Relaxed structures: MnAlSi

In MnAlSi, one Si atom in 16 was replaced by Ge or Bi. All runs used one cell of 48 atoms, in which the atoms and the lattice relaxed.

MnAlSi (I4mm), relaxed in r2SCAN+rVV10:
{"group": "I4mm", "cell": {"a": 2.994, "c": 7.911}, "sites": [["Al", "2a", 0, 0, 0.327], ["Mn", "2a", 0, 0, 0.9996], ["Si", "2a", 0, 0, 0.6418]]}

Ge substituting for Si in MnAlSi (I4mm), 1 in 16, relaxed in r2SCAN:
{"group": "I4mm", "cell": {"a": 8.499, "c": 15.856}, "sites": [["Al", "2a", 0, 0, 0.4135], ["Al", "2a", 0, 0, 0.9133], ["Al", "4b", 0, 0.5, 0.413], ["Al", "8c", 0.25, 0.25, 0.4134], ["Al", "8d", 0, 0.25, 0.6635], ["Al", "8d", 0, 0.254, 0.164], ["Ge", "2a", 0, 0, 0.0741], ["Mn", "2a", 0, 0, 0.2501], ["Mn", "2a", 0, 0, 0.7499], ["Mn", "4b", 0, 0.5, 0.2504], ["Mn", "8c", 0.25, 0.25, 0.7499], ["Mn", "8d", 0, 0.2496, 0.4997], ["Mn", "8d", 0, 0.2523, 0.9991], ["Si", "2a", 0, 0, 0.5708], ["Si", "4b", 0, 0.5, 0.0699], ["Si", "8c", 0.2493, 0.2493, 0.5706], ["Si", "8d", 0, 0.2495, 0.321], ["Si", "8d", 0, 0.2499, 0.8211]]}

Ge substituting for Si in MnAlSi (I4mm), 1 in 16, relaxed in PBEsol:
{"group": "I4mm", "cell": {"a": 8.502, "c": 15.872}, "sites": [["Al", "2a", 0, 0, 0.4134], ["Al", "2a", 0, 0, 0.9132], ["Al", "4b", 0, 0.5, 0.4128], ["Al", "8c", 0.25, 0.25, 0.4132], ["Al", "8d", 0, 0.25, 0.6633], ["Al", "8d", 0, 0.2538, 0.1638], ["Ge", "2a", 0, 0, 0.0739], ["Mn", "2a", 0, 0, 0.2504], ["Mn", "2a", 0, 0, 0.7502], ["Mn", "4b", 0, 0.5, 0.2507], ["Mn", "8c", 0.25, 0.25, 0.2502], ["Mn", "8d", 0, 0.2497, 0.5], ["Mn", "8d", 0, 0.2523, 0.9994], ["Si", "2a", 0, 0, 0.5707], ["Si", "4b", 0, 0.5, 0.0698], ["Si", "8c", 0.2494, 0.2494, 0.5705], ["Si", "8d", 0, 0.2495, 0.3209], ["Si", "8d", 0, 0.2499, 0.8209]]}

Ge substituting for Si in MnAlSi (I4mm), 1 in 16, relaxed in r2SCAN+rVV10:
{"group": "I4mm", "cell": {"a": 8.486, "c": 15.829}, "sites": [["Al", "2a", 0, 0, 0.4135], ["Al", "2a", 0, 0, 0.9133], ["Al", "4b", 0, 0.5, 0.413], ["Al", "8c", 0.25, 0.25, 0.4134], ["Al", "8d", 0, 0.25, 0.6635], ["Al", "8d", 0, 0.2539, 0.164], ["Ge", "2a", 0, 0, 0.0741], ["Mn", "2a", 0, 0, 0.25], ["Mn", "2a", 0, 0, 0.7498], ["Mn", "4b", 0, 0.5, 0.2503], ["Mn", "8c", 0.25, 0.25, 0.2498], ["Mn", "8d", 0, 0.2496, 0.4996], ["Mn", "8d", 0, 0.2523, 0.999], ["Si", "2a", 0, 0, 0.5709], ["Si", "4b", 0, 0.5, 0.07], ["Si", "8c", 0.2493, 0.2493, 0.5707], ["Si", "8d", 0, 0.2495, 0.3211], ["Si", "8d", 0, 0.2499, 0.8211]]}

Bi substituting for Si in MnAlSi (I4mm), 1 in 16, spin-polarized, relaxed in r2SCAN:
{"group": "I4mm", "cell": {"a": 8.576, "c": 15.923}, "sites": [["Al", "2a", 0, 0, 0.4139], ["Al", "2a", 0, 0, 0.9093], ["Al", "4b", 0, 0.5, 0.4112], ["Al", "8c", 0.2497, 0.2497, 0.4129], ["Al", "8d", 0, 0.2497, 0.6638], ["Al", "8d", 0, 0.2704, 0.1663], ["Bi", "2a", 0, 0, 0.0798], ["Mn", "2a", 0, 0, 0.2513], ["Mn", "2a", 0, 0, 0.7498], ["Mn", "4b", 0, 0.5, 0.2532], ["Mn", "8c", 0.2499, 0.2499, 0.7501], ["Mn", "8d", 0, 0.2485, 0.4991], ["Mn", "8d", 0, 0.2591, 0.9968], ["Si", "2a", 0, 0, 0.5709], ["Si", "4b", 0, 0.5, 0.0663], ["Si", "8c", 0.2466, 0.2466, 0.57], ["Si", "8d", 0, 0.2476, 0.322], ["Si", "8d", 0, 0.2503, 0.8216]]}

Bi substituting for Si in MnAlSi (I4mm), 1 in 16, spin-polarized, relaxed in PBEsol:
{"group": "I4mm", "cell": {"a": 8.572, "c": 15.949}, "sites": [["Al", "2a", 0, 0, 0.4138], ["Al", "2a", 0, 0, 0.9093], ["Al", "4b", 0, 0.5, 0.411], ["Al", "8c", 0.2496, 0.2496, 0.4128], ["Al", "8d", 0, 0.2497, 0.6636], ["Al", "8d", 0, 0.2705, 0.1663], ["Bi", "2a", 0, 0, 0.0799], ["Mn", "2a", 0, 0, 0.2515], ["Mn", "2a", 0, 0, 0.7502], ["Mn", "4b", 0, 0.5, 0.2536], ["Mn", "8c", 0.25, 0.25, 0.7504], ["Mn", "8d", 0, 0.249, 0.4995], ["Mn", "8d", 0, 0.2585, 0.997], ["Si", "2a", 0, 0, 0.5706], ["Si", "4b", 0, 0.5, 0.0659], ["Si", "8c", 0.2469, 0.2469, 0.5699], ["Si", "8d", 0, 0.2475, 0.3218], ["Si", "8d", 0, 0.2502, 0.8214]]}

Bi substituting for Si in MnAlSi (I4mm), 1 in 16, spin-polarized, relaxed in r2SCAN+rVV10:
{"group": "I4mm", "cell": {"a": 8.562, "c": 15.896}, "sites": [["Al", "2a", 0, 0, 0.4139], ["Al", "2a", 0, 0, 0.9093], ["Al", "4b", 0, 0.5, 0.4113], ["Al", "8c", 0.2497, 0.2497, 0.413], ["Al", "8d", 0, 0.2498, 0.6638], ["Al", "8d", 0, 0.2701, 0.1663], ["Bi", "2a", 0, 0, 0.0797], ["Mn", "2a", 0, 0, 0.2512], ["Mn", "2a", 0, 0, 0.7497], ["Mn", "4b", 0, 0.5, 0.253], ["Mn", "8c", 0.25, 0.25, 0.75], ["Mn", "8d", 0, 0.2486, 0.499], ["Mn", "8d", 0, 0.259, 0.9968], ["Si", "2a", 0, 0, 0.571], ["Si", "4b", 0, 0.5, 0.0664], ["Si", "8c", 0.2467, 0.2467, 0.5701], ["Si", "8d", 0, 0.2476, 0.3221], ["Si", "8d", 0, 0.2503, 0.8217]]}
